Relaxed structures: BaCaNi4Ge2

Films of BaCaNi4Ge2 with (11-20) faces were cut to different thicknesses. Each has the bulk's composition, and bare surfaces. The in-plane lattice was held at the bulk's, and all atoms relaxed.

BaCaNi4Ge2 (P-6m2), relaxed in PBEsol:
{"group": "P-6m2", "cell": {"a": 4.073, "c": 10.313}, "sites": [["Ba", "1e", "2/3", "1/3", 0], ["Ca", "1b", 0, 0, 0.5], ["Ge", "2h", "1/3", "2/3", 0.2669], ["Ni", "2g", 0, 0, 0.2314], ["Ni", "2i", "2/3", "1/3", 0.2997]]}

The (11-20) surface of BaCaNi4Ge2 (P-6m2), 4.1 Å film, relaxed in r2SCAN:
16
Lattice="10.4507 0 0 0 7.0889 0 0 0 15.0365" pbc="T T F"
Ba 0 3.536 6.141
Ni 2.416 1.192 6.536
Ni 8.035 1.192 6.536
Ni 3.058 3.52 6.531
Ni 7.393 3.52 6.531
Ge 2.71 5.915 6.558
Ge 7.74 5.915 6.558
Ca 5.225 1.202 6.714
Ca 5.225 4.747 8.323
Ge 2.71 2.37 8.479
Ge 7.74 2.37 8.479
Ni 2.416 4.737 8.501
Ni 8.035 4.737 8.501
Ni 3.058 7.065 8.505
Ni 7.393 7.065 8.505
Ba 0 7.08 8.896

The (11-20) surface of BaCaNi4Ge2 (P-6m2), 4.1 Å film, relaxed in PBEsol:
16
Lattice="10.3133 0 0 0 7.0547 0 0 0 15.0365" pbc="T T F"
Ba 0 3.484 6.192
Ni 2.359 1.189 6.538
Ni 7.954 1.189 6.538
Ni 3.021 3.507 6.533
Ni 7.293 3.507 6.533
Ge 2.663 5.888 6.548
Ge 7.651 5.888 6.548
Ca 5.157 1.215 6.722
Ca 5.157 4.742 8.315
Ge 2.663 2.36 8.489
Ge 7.651 2.36 8.489
Ni 2.359 4.716 8.498
Ni 7.954 4.716 8.498
Ni 3.021 7.035 8.504
Ni 7.293 7.035 8.504
Ba 0 7.011 8.845

The (11-20) surface of BaCaNi4Ge2 (P-6m2), 6.1 Å film, relaxed in r2SCAN:
24
Lattice="10.4507 0 0 0 7.0889 0 0 0 17.073" pbc="T T F"
Ba 0 3.593 5.976
Ca 5.225 1.191 6.507
Ge 2.767 5.901 6.537
Ge 7.684 5.901 6.537
Ni 2.479 1.151 6.592
Ni 7.972 1.151 6.592
Ni 2.971 3.549 6.592
Ni 7.48 3.549 6.592
Ba 0 0.048 8.537
Ge 2.787 2.353 8.537
Ge 7.664 2.353 8.537
Ca 5.225 4.749 8.537
Ni 2.294 4.751 8.537
Ni 8.157 4.751 8.537
Ni 3.251 7.047 8.537
Ni 7.2 7.047 8.537
Ni 2.479 1.151 10.481
Ni 7.972 1.151 10.481
Ni 2.971 3.549 10.481
Ni 7.48 3.549 10.481
Ge 2.767 5.901 10.536
Ge 7.684 5.901 10.536
Ca 5.225 1.191 10.566
Ba 0 3.593 11.097

The (11-20) surface of BaCaNi4Ge2 (P-6m2), 6.1 Å film, relaxed in PBEsol:
24
Lattice="10.3133 0 0 0 7.0547 0 0 0 17.073" pbc="T T F"
Ba 0 3.527 6.067
Ca 5.157 1.224 6.524
Ge 2.741 5.872 6.538
Ge 7.572 5.872 6.538
Ni 2.424 1.144 6.596
Ni 7.89 1.144 6.596
Ni 2.947 3.533 6.589
Ni 7.366 3.533 6.589
Ba 0 0.003 8.537
Ge 2.672 2.358 8.537
Ge 7.642 2.358 8.537
Ni 2.237 4.736 8.537
Ca 5.157 4.718 8.537
Ni 8.077 4.736 8.537
Ni 3.221 7.024 8.537
Ni 7.093 7.024 8.537
Ni 2.424 1.144 10.477
Ni 7.89 1.144 10.477
Ca 5.157 1.224 10.549
Ni 2.947 3.533 10.484
Ni 7.366 3.533 10.484
Ge 2.741 5.872 10.535
Ge 7.572 5.872 10.535
Ba 0 3.527 11.006

The (11-20) surface of BaCaNi4Ge2 (P-6m2), 8.1 Å film, relaxed in r2SCAN:
32
Lattice="10.4507 0 0 0 7.0889 0 0 0 19.1096" pbc="T T F"
Ba 0 3.6 5.794
Ca 5.225 1.184 6.514
Ge 2.742 5.909 6.531
Ge 7.709 5.909 6.531
Ni 2.482 1.162 6.593
Ni 7.969 1.162 6.593
Ni 2.921 3.542 6.586
Ni 7.529 3.542 6.586
Ba 0 0.078 8.387
Ca 5.225 4.733 8.401
Ge 2.814 2.343 8.57
Ge 7.637 2.343 8.57
Ni 2.374 4.72 8.557
Ni 8.076 4.72 8.557
Ni 3.215 7.063 8.563
Ni 7.236 7.063 8.563
Ni 3.215 3.518 10.547
Ni 7.236 3.518 10.547
Ge 2.814 5.888 10.54
Ge 7.637 5.888 10.54
Ni 2.374 1.176 10.553
Ni 8.076 1.176 10.553
Ca 5.225 1.188 10.709
Ba 0 3.622 10.723
Ni 2.482 4.706 12.517
Ni 7.969 4.706 12.517
Ni 2.921 7.087 12.524
Ni 7.529 7.087 12.524
Ge 2.742 2.365 12.578
Ge 7.709 2.365 12.578
Ca 5.225 4.728 12.595
Ba 0 0.055 13.315

The (11-20) surface of BaCaNi4Ge2 (P-6m2), 8.1 Å film, relaxed in PBEsol:
32
Lattice="10.3133 0 0 0 7.0547 0 0 0 19.1096" pbc="T T F"
Ba 0 3.543 5.928
Ca 5.157 1.21 6.548
Ge 2.708 5.879 6.537
Ge 7.605 5.879 6.537
Ni 2.424 1.154 6.599
Ni 7.89 1.154 6.599
Ni 2.904 3.527 6.59
Ni 7.409 3.527 6.59
Ba 0 0.054 8.397
Ca 5.157 4.71 8.413
Ge 2.751 2.34 8.574
Ge 7.563 2.34 8.574
Ni 2.311 4.701 8.561
Ni 8.002 4.701 8.561
Ni 3.179 7.036 8.564
Ni 7.134 7.036 8.564
Ni 2.311 1.173 10.549
Ni 8.002 1.173 10.549
Ni 3.179 3.509 10.545
Ni 7.134 3.509 10.545
Ge 2.751 5.867 10.536
Ge 7.563 5.867 10.536
Ca 5.157 1.182 10.696
Ba 0 3.581 10.713
Ni 2.904 -0.001 12.519
Ni 7.409 -0.001 12.519
Ni 2.424 4.682 12.511
Ni 7.89 4.682 12.511
Ge 2.708 2.352 12.572
Ge 7.605 2.352 12.572
Ca 5.157 4.737 12.561
Ba 0 0.015 13.181

The (11-20) surface of BaCaNi4Ge2 (P-6m2), 10.2 Å film, relaxed in r2SCAN:
40
Lattice="10.4507 0 0 0 7.0889 0 0 0 21.1461" pbc="T T F"
Ba 0 3.591 5.785
Ca 5.225 1.203 6.488
Ge 2.778 5.901 6.54
Ge 7.673 5.901 6.54
Ni 2.485 1.156 6.588
Ni 7.966 1.156 6.588
Ni 2.917 3.54 6.585
Ni 7.533 3.54 6.585
Ba 0 0.054 8.295
Ca 5.225 4.738 8.419
Ge 2.784 2.353 8.562
Ge 7.667 2.353 8.562
Ni 2.387 4.732 8.575
Ni 8.063 4.732 8.575
Ni 3.181 7.066 8.576
Ni 7.27 7.066 8.576
Ni 2.422 1.169 10.573
Ca 5.225 1.195 10.573
Ni 8.029 1.169 10.573
Ni 3.185 3.535 10.573
Ni 7.266 3.535 10.573
Ba 0 3.583 10.573
Ge 2.8 5.895 10.573
Ge 7.651 5.895 10.573
Ge 2.784 2.353 12.584
Ge 7.667 2.353 12.584
Ni 2.387 4.732 12.571
Ni 8.063 4.732 12.571
Ni 3.181 7.066 12.57
Ni 7.27 7.066 12.57
Ca 5.225 4.738 12.727
Ba 0 0.054 12.851
Ni 2.485 1.156 14.558
Ni 7.966 1.156 14.558
Ni 2.917 3.54 14.561
Ni 7.533 3.54 14.561
Ge 2.778 5.901 14.607
Ge 7.673 5.901 14.607
Ca 5.225 1.203 14.658
Ba 0 3.591 15.361

The (11-20) surface of BaCaNi4Ge2 (P-6m2), 10.2 Å film, relaxed in PBEsol:
40
Lattice="10.3133 0 0 0 7.0547 0 0 0 21.1461" pbc="T T F"
Ba 0 3.545 5.925
Ca 5.157 1.218 6.538
Ni 2.42 1.149 6.599
Ni 7.893 1.149 6.599
Ni 2.907 3.525 6.592
Ni 7.407 3.525 6.592
Ge 2.74 5.873 6.552
Ge 7.573 5.873 6.552
Ba 0 0.039 8.341
Ca 5.157 4.714 8.441
Ge 2.727 2.346 8.568
Ge 7.587 2.346 8.568
Ni 2.325 4.709 8.582
Ni 7.988 4.709 8.582
Ni 3.149 7.037 8.584
Ni 7.165 7.037 8.584
Ni 2.362 1.167 10.573
Ca 5.157 1.188 10.573
Ni 7.951 1.167 10.573
Ni 3.153 3.52 10.573
Ni 7.16 3.52 10.573
Ba 0 3.564 10.573
Ge 2.755 5.867 10.573
Ge 7.558 5.867 10.573
Ge 2.727 2.346 12.578
Ge 7.587 2.346 12.578
Ni 2.325 4.709 12.564
Ni 7.988 4.709 12.564
Ni 3.149 7.037 12.562
Ni 7.165 7.037 12.562
Ca 5.157 4.714 12.706
Ba 0 0.039 12.805
Ni 2.42 1.149 14.547
Ni 7.893 1.149 14.547
Ca 5.157 1.218 14.608
Ni 2.907 3.525 14.554
Ni 7.407 3.525 14.554
Ge 2.74 5.873 14.594
Ge 7.573 5.873 14.594
Ba 0 3.545 15.221
